ZrPtS4 (P-1)

This crystal was modelled from ZrPtS4 (P2/m; itself made from PtTe2 by substitution) by rearranging the Zr and Pt atoms into a pattern of space group P-1.

Method
PBE+D3(BJ): plane-wave DFT (our DFT code), gave the structure
HSE06@PBE: hybrid DFT (GPAW), at the PBE+D3(BJ) geometry
PET-OMAD-S+D3(BJ): machine-learned potential, relaxed for itself

Computing times, on virtual CPUs of a shared Intel Xeon (Granite Rapids) server
Method | k-points | One run
PBE+D3(BJ) (our DFT code) | 3×3×3 | 3.2 min on 1 CPU
r2SCAN+SOC (our DFT code) | 3×3×3 | 7.5 min on 6 CPUs
HSE06@PBE (GPAW) | 2×2×2 | not given
PET-OMAD-S+D3(BJ) | n/a | under 1 s on 1 CPU
One run is the wall time to compute the 24-atom cell from scratch, at fixed geometry with those k-points, plus any analysis of its bands, orbitals and charges, which differs between methods.

Spin-orbit coupling is left out of the properties listed below, though the crystal holds Pt. The formation energy's elemental references include the S8 molecule.

Structure
Triclinic, P-1 (No. 2), with a = 8.352 Å, b = 8.378 Å, c = 8.915 Å, α = 115.8°, β = 114.5°, γ = 93.0°
S 2i (0.408, 0.484, 0.145), 2i (0.370, 0.255, 0.375), 2i (0.097, 0.028, 0.885), 2i (0.154, 0.229, 0.647), 2i (0.227, 0.648, 0.624), 2i (0.991, 0.379, 0.113), 2i (0.708, 0.128, 0.621), 2i (0.510, 0.083, 0.856)
Zr 2i (0.691, 0.411, 0.093), 2i (0.081, 0.308, 0.394)
Pt 2i (0.193, 0.939, 0.125), 2i (0.434, 0.189, 0.628)

Stability
At 0 K, PBE+D3(BJ) finds no imaginary vibration at the zone centre.

Properties
Band gap (eV): PBE+D3(BJ) gives 0.92, HSE06@PBE gives 1.72
Formation energy (eV/atom): PBE+D3(BJ) gives −1.006, PET-OMAD-S+D3(BJ) gives −1.041
Volume per atom (Å³): PBE+D3(BJ) gives 20.41, PET-OMAD-S+D3(BJ) gives 18.79
Bulk modulus (GPa): PBE+D3(BJ) gives 37, PET-OMAD-S+D3(BJ) gives 46

In PBE+D3(BJ) the valence edge is mainly S p; the conduction edge is mainly S p and Pt d. The tight-binding model GFN1-xTB has no result, as it relaxes the crystal to another structure.